Relaxed structures: Fe5PtNi4

In Fe5PtNi4, every Fe atom was replaced by Cr or Mn. Each began in the structure of Fe5PtNi4, and the atoms and the lattice relaxed within its symmetry.

Mn5PtNi4 (P4/mmm), spin-polarized, relaxed in r2SCAN:
{"group": "P4/mmm", "cell": {"a": 2.892, "c": 15.474}, "sites": [["Mn", "1a", 0, 0, 0], ["Mn", "2g", 0, 0, 0.1919], ["Mn", "2g", 0, 0, 0.3863], ["Ni", "2h", 0.5, 0.5, 0.0953], ["Ni", "2h", 0.5, 0.5, 0.2868], ["Pt", "1d", 0.5, 0.5, 0.5]]}
